Computed properties of HfZr2MoTe8 (C2/m)

This crystal was modelled from HfZr2NbTe8 (C2/m; itself made from ZrTe2 by substitution) by replacing Nb by Mo.

Method
The geometry is from r2SCAN+rVV10 (VASP, 500 eV cutoff) under symmetry constraints. Values from rev-vdW-DF2 (VASP) follow a separate relaxation.

Computing times, on virtual CPUs of a shared Intel Xeon server
Method | k-points | One run
r2SCAN+rVV10 (VASP) | 8×5×8 | 8.3 min on 16 CPUs
rev-vdW-DF2 (VASP) | 8×5×8 | 6 min on 16 CPUs
One run is the wall time to compute the 12-atom cell from scratch, at fixed geometry with those k-points, plus any analysis of its bands, orbitals and charges, which differs between methods.

A machine-learned potential finds that this structure, once disturbed, distorts and gains at least 22 meV per atom. The density of states is a broadened average over interpolated bands, and can be 20% or more from the value at the Fermi level itself.

Structure
data_HfZr2MoTe8
_symmetry_space_group_name_H-M 'C2/m'
_symmetry_Int_Tables_number 12
_cell_length_a 27.806
_cell_length_b 3.866
_cell_length_c 6.72
_cell_angle_alpha 90
_cell_angle_beta 103.98
_cell_angle_gamma 90
loop_
_atom_site_label
_atom_site_fract_x
_atom_site_fract_y
_atom_site_fract_z
Zr1 0.2504 0 0.2503
Mo1 0 0 0
Te1 0.3173 0 0.6512
Te2 0.0651 0 0.3915
Te3 0.818 0 0.1493
Te4 0.4367 0 0.0934
Hf1 0 0.5 0.5

Properties
Formation energy (eV/atom): r2SCAN+rVV10 gives −0.752, rev-vdW-DF2 gives −0.637
Volume per atom (Å³): r2SCAN+rVV10 gives 29.20, rev-vdW-DF2 gives 28.16
Density of states within 0.4 eV of E_F (states/eV per atom): r2SCAN+rVV10 gives 0.49, rev-vdW-DF2 gives 0.55

It has no band gap in r2SCAN+rVV10, and the states at the Fermi level are mainly Mo d and Te p.